Relaxed structures: Si2CGe

In Si2CGe, every Si atom was replaced by Sn or Pb. Each began in the structure of Si2CGe, and the atoms and the lattice relaxed within its symmetry.

Si2CGe (P3m1), relaxed in LDA (VASP):
{"group": "P3m1", "cell": {"a": 3.409, "c": 5.916}, "sites": [["C", "1a", 0, 0, 0.5009], ["Ge", "1c", "2/3", "1/3", 0.0131], ["Si", "1a", 0, 0, 0.822], ["Si", "1c", "2/3", "1/3", 0.414]]}

Si2CGe (P3m1), relaxed in r2SCAN+D3(BJ) (VASP):
{"group": "P3m1", "cell": {"a": 3.433, "c": 5.881}, "sites": [["C", "1a", 0, 0, 0.5022], ["Ge", "1c", "2/3", "1/3", 0.0098], ["Si", "1a", 0, 0, 0.8267], ["Si", "1c", "2/3", "1/3", 0.4113]]}

Sn2CGe (P3m1), relaxed in LDA (VASP):
{"group": "P3m1", "cell": {"a": 3.867, "c": 6.62}, "sites": [["C", "1a", 0, 0, 0.4991], ["Ge", "1c", "2/3", "1/3", 0.011], ["Sn", "1a", 0, 0, 0.8317], ["Sn", "1c", "2/3", "1/3", 0.4083]]}

Sn2CGe (P3m1), relaxed in r2SCAN+D3(BJ) (VASP):
{"group": "P3m1", "cell": {"a": 3.903, "c": 6.597}, "sites": [["C", "1a", 0, 0, 0.5002], ["Ge", "1c", "2/3", "1/3", 0.0081], ["Sn", "1a", 0, 0, 0.8349], ["Sn", "1c", "2/3", "1/3", 0.4069]]}

Pb2CGe (P3m1), relaxed in LDA (VASP):
{"group": "P3m1", "cell": {"a": 4.028, "c": 6.938}, "sites": [["C", "1a", 0, 0, 0.4983], ["Ge", "1c", "2/3", "1/3", 0.0122], ["Pb", "1a", 0, 0, 0.8307], ["Pb", "1c", "2/3", "1/3", 0.4088]]}

Pb2CGe (P3m1), relaxed in r2SCAN+D3(BJ) (VASP):
{"group": "P3m1", "cell": {"a": 4.064, "c": 6.905}, "sites": [["C", "1a", 0, 0, 0.4998], ["Ge", "1c", "2/3", "1/3", 0.0089], ["Pb", "1a", 0, 0, 0.834], ["Pb", "1c", "2/3", "1/3", 0.4073]]}
